Relaxed structures: Y2Si2O7

In Y2Si2O7, one Y atom in 8 was replaced by Sc, Ti or Cd. All runs used one cell of 44 atoms, in which the atoms and the lattice relaxed.

Y2Si2O7 (P21/c), relaxed in r2SCAN+D3(BJ):
{"group": "P2_1/c", "cell": {"a": 4.686, "b": 10.832, "c": 5.577, "beta": 96.06}, "sites": [["O", "2a", 0, 0, 0], ["O", "4e", 0.1172, 0.2025, 0.2511], ["O", "4e", 0.2939, 0.5517, 0.1336], ["O", "4e", 0.3785, 0.6822, 0.5402], ["Si", "4e", 0.1409, 0.6121, 0.3566], ["Y", "4e", 0.3866, 0.1504, 0.5928]]}

Sc substituting for Y in Y2Si2O7 (P21/c), 1 in 8, relaxed in r2SCAN:
44
Lattice="-4.1109 -0.0155 -5.5185 5.2782 -0.0016 -5.5207 -0.0159 -10.7648 -0.0183" pbc="T T T"
Si 0.463 -1.267 -10.277
O 0.485 -7.535 -9.721
O 1.599 -2.295 -9.715
Si 1.583 -6.534 -9.06
O -0.362 -0.621 -9.017
Y -0.836 -9.171 -8.809
O -0.877 -3.456 -8.5
O 2.629 -7.336 -8.115
O 0.74 -5.526 -8.081
Y 2.625 -1.654 -7.812
O 2.133 -10.222 -7.584
Si 0.083 -4.185 -7.425
O 0.18 -8.554 -6.91
O 1.264 -3.214 -6.895
Si 1.303 -9.571 -6.33
O 3.906 -4.832 -6.322
O -0.807 -4.735 -6.161
Y 3.485 -7.011 -6.075
Y -1.202 -6.945 -6.057
O 3.544 -1.961 -5.786
O -1.194 -2.021 -5.697
O 0.529 -0.023 -5.557
O -4.027 -0.043 -5.508
O 2.33 -8.848 -5.306
O -2.39 -8.748 -5.348
Y 2.357 -3.77 -5.015
Sc -2.316 -3.71 -5.026
O 1.865 -5.947 -4.814
O -2.875 -5.725 -4.709
Si -0.17 -1.235 -4.715
O -0.137 -7.557 -4.182
O 1.009 -2.172 -4.122
Si 1.029 -6.61 -3.574
O -1.01 -0.564 -3.484
Y -1.507 -9.145 -3.321
O -1.419 -3.439 -3.068
O 0.321 -5.411 -2.732
O 2.043 -7.374 -2.569
Y 2.063 -1.639 -2.228
O 1.625 -10.213 -2.053
Si -0.448 -4.186 -1.985
O -0.433 -8.624 -1.43
O 0.715 -3.256 -1.315
Si 0.751 -9.554 -0.836

Ti substituting for Y in Y2Si2O7 (P21/c), 1 in 8, spin-polarized, relaxed in r2SCAN:
44
Lattice="-4.1044 -0.0213 -5.5217 5.2534 -0.0075 -5.5118 -0.0157 -10.7385 -0.0296" pbc="T T T"
Si 0.469 -1.288 -10.291
O 0.482 -7.498 -9.735
O 1.607 -2.338 -9.746
Si 1.558 -6.491 -9.047
O -0.33 -0.651 -9.013
Y -0.815 -9.167 -8.822
O -0.885 -3.464 -8.501
O 2.62 -7.306 -8.133
O 0.69 -5.553 -8.014
Y 2.6 -1.671 -7.815
O 2.113 -10.206 -7.596
Si 0.05 -4.182 -7.4
O 0.183 -8.533 -6.917
O 1.236 -3.212 -6.883
Si 1.291 -9.567 -6.333
O 3.878 -4.828 -6.321
Y 3.463 -7 -6.085
Y -1.183 -6.922 -6.081
O -0.852 -4.709 -6.135
O 3.527 -1.959 -5.79
O -1.228 -2.036 -5.673
O 0.498 -0.045 -5.576
O -3.984 -0.062 -5.518
O -2.384 -8.714 -5.376
O 2.321 -8.854 -5.305
Y 2.342 -3.77 -5.008
Ti -2.347 -3.692 -5.038
O 1.847 -5.941 -4.822
O -2.888 -5.629 -4.688
Si -0.185 -1.25 -4.707
O -0.144 -7.545 -4.194
O 1.007 -2.169 -4.117
Si 1.02 -6.603 -3.577
O -1.012 -0.564 -3.478
Y -1.515 -9.125 -3.343
O -1.419 -3.424 -3.072
O 0.318 -5.411 -2.726
O 2.043 -7.37 -2.582
Y 2.055 -1.648 -2.213
O 1.64 -10.189 -2.071
Si -0.452 -4.175 -1.994
O -0.437 -8.615 -1.45
O 0.713 -3.248 -1.318
Si 0.761 -9.529 -0.86

Ti substituting for Y in Y2Si2O7 (P21/c), 1 in 8, spin-polarized, relaxed in r2SCAN+D3(BJ):
44
Lattice="-4.0929 -0.0252 -5.5044 5.2338 -0.0039 -5.4909 -0.0243 -10.7214 -0.0307" pbc="T T T"
Si 0.46 -1.294 -10.261
O 0.475 -7.493 -9.701
O 1.592 -2.348 -9.718
Si 1.549 -6.484 -9.018
O -0.324 -0.656 -8.976
Y -0.808 -9.155 -8.789
O -0.894 -3.459 -8.475
O 2.609 -7.294 -8.102
O 0.682 -5.543 -7.99
Y 2.575 -1.662 -7.789
O 2.086 -10.183 -7.575
Si 0.044 -4.174 -7.378
O 0.175 -8.506 -6.887
O 1.222 -3.2 -6.86
Si 1.278 -9.541 -6.305
O 3.857 -4.814 -6.292
Y 3.45 -6.983 -6.063
Y -1.196 -6.906 -6.055
O -0.855 -4.694 -6.108
O 3.504 -1.954 -5.774
O -1.23 -2.026 -5.66
O -3.964 -0.078 -5.507
O 0.491 -0.033 -5.546
O -2.383 -8.71 -5.356
O 2.314 -8.838 -5.281
Y 2.322 -3.767 -4.991
Ti -2.341 -3.687 -5.027
O 1.828 -5.934 -4.812
O -2.883 -5.637 -4.686
Si -0.189 -1.246 -4.69
O -0.151 -7.54 -4.18
O 0.999 -2.169 -4.106
Si 1.01 -6.597 -3.564
O -1.01 -0.57 -3.456
Y -1.512 -9.117 -3.332
O -1.424 -3.421 -3.067
O 0.313 -5.403 -2.714
O 2.034 -7.358 -2.569
Y 2.038 -1.637 -2.207
O 1.627 -10.166 -2.076
Si -0.457 -4.166 -1.988
O -0.442 -8.602 -1.442
O 0.704 -3.236 -1.316
Si 0.754 -9.516 -0.859

Cd substituting for Y in Y2Si2O7 (P21/c), 1 in 8, spin-polarized, relaxed in r2SCAN:
44
Lattice="-4.1166 0.0055 -5.5512 5.3018 0.0061 -5.5656 -0.0007 -10.8395 0.0112" pbc="T T T"
O 0.493 -7.598 -9.725
O 1.578 -2.174 -9.704
Si 1.638 -6.6 -9.137
O -0.415 -0.555 -9.096
Y -0.865 -9.2 -8.832
O -0.885 -3.445 -8.551
O 0.877 -5.415 -8.327
O 2.65 -7.369 -8.124
Y 2.672 -1.635 -7.85
O 2.181 -10.281 -7.578
Si 0.14 -4.193 -7.541
O 1.302 -3.211 -6.967
O 0.193 -8.634 -6.934
Si 1.339 -9.614 -6.338
O -0.66 -4.873 -6.294
O 3.933 -4.867 -6.326
Y 3.53 -7.053 -6.067
Y -1.194 -7.018 -6.056
O 3.536 -1.974 -5.789
O -1.145 -1.917 -5.805
O 0.596 -10.806 -5.509
O -2.376 -8.856 -5.327
O 2.355 -8.855 -5.326
Cd -2.322 -3.769 -5.046
Y 2.337 -3.781 -5.046
O -2.844 -5.953 -4.827
O 1.9 -5.974 -4.781
Si -0.154 -1.199 -4.752
Si 4.556 -1.218 -4.782
O -0.112 -7.61 -4.169
O 1.001 -2.174 -4.164
Si 1.047 -6.651 -3.559
O -1.007 -0.552 -3.512
Y -1.487 -9.198 -3.29
O -1.382 -3.427 -3.002
O 0.308 -5.473 -2.702
O 2.055 -7.422 -2.551
Y 2.068 -1.639 -2.251
O 1.611 -10.282 -2.029
Si -0.452 -4.251 -1.952
O -0.409 -8.654 -1.396
O 0.655 -3.211 -1.379
Si 0.745 -9.631 -0.801
O -0.006 -0.013 -0.025

Cd substituting for Y in Y2Si2O7 (P21/c), 1 in 8, spin-polarized, relaxed in PBEsol:
44
Lattice="-4.1258 0.0053 -5.534 5.3024 0.0043 -5.5401 0.0011 -10.8082 0.0094" pbc="T T T"
Si 0.425 -1.215 -10.285
O 0.474 -7.587 -9.701
O 1.571 -2.172 -9.645
Si 1.631 -6.591 -9.114
O -0.442 -0.552 -9.049
Y -0.882 -9.179 -8.811
O -0.891 -3.421 -8.52
O 0.875 -5.397 -8.305
O 2.642 -7.366 -8.089
Y 2.678 -1.632 -7.813
O 2.191 -10.254 -7.562
Si 0.14 -4.174 -7.507
O 0.176 -8.606 -6.928
O 1.308 -3.194 -6.921
Si 1.337 -9.582 -6.325
O -0.662 -4.868 -6.261
O 3.927 -4.855 -6.289
Y -1.2 -6.999 -6.045
Y 3.527 -7.028 -6.05
O 3.531 -1.985 -5.766
O -1.146 -1.93 -5.786
O 0.6 -10.78 -5.49
O -2.382 -8.813 -5.304
O 2.352 -8.813 -5.306
Cd -2.326 -3.763 -5.021
Y 2.344 -3.774 -5.018
O 1.911 -5.957 -4.77
O -2.843 -5.939 -4.832
Si -0.153 -1.209 -4.727
O -0.123 -7.598 -4.172
O 1.01 -2.184 -4.131
Si 1.043 -6.64 -3.553
O -1.014 -0.546 -3.49
Y -1.493 -9.175 -3.284
O -1.39 -3.401 -2.996
O 0.303 -5.457 -2.696
O 2.054 -7.416 -2.537
Y 2.069 -1.635 -2.231
O 1.618 -10.255 -2.027
Si -0.452 -4.225 -1.944
O -0.417 -8.616 -1.405
O 0.67 -3.197 -1.36
Si 0.744 -9.592 -0.802
O -0.014 -0.003 -0.019
